Relaxed structures: PtNiSi

In PtNiSi, one Pt atom in 8 was replaced by Cu or Pd. All runs used one cell of 24 atoms, in which the atoms and the lattice relaxed.

Cu substituting for Pt in PtNiSi (F-43m), 1 in 8, relaxed in PBEsol (Quantum ESPRESSO):
{"group": "F-43m", "cell": {"a": 10.931}, "sites": [["Cu", "4a", 0, 0, 0], ["Ni", "4c", 0.25, 0.25, 0.25], ["Ni", "4d", 0.25, 0.25, 0.75], ["Ni", "24f", 0, 0, 0.2473], ["Pt", "4b", 0, 0, 0.5], ["Pt", "24g", 0.0001, 0.25, 0.25], ["Si", "16e", 0.124, 0.124, 0.876], ["Si", "16e", 0.1247, 0.1247, 0.3753]]}

Pd substituting for Pt in PtNiSi (F-43m), 1 in 8, relaxed in PBEsol (Quantum ESPRESSO):
{"group": "F-43m", "cell": {"a": 10.956}, "sites": [["Ni", "4c", 0.25, 0.25, 0.25], ["Ni", "4d", 0.25, 0.25, 0.75], ["Ni", "24f", 0, 0, 0.2499], ["Pd", "4a", 0, 0, 0], ["Pt", "4b", 0, 0, 0.5], ["Pt", "24g", 0.0002, 0.25, 0.25], ["Si", "16e", 0.1249, 0.1249, 0.3751], ["Si", "16e", 0.1253, 0.1253, 0.8747]]}
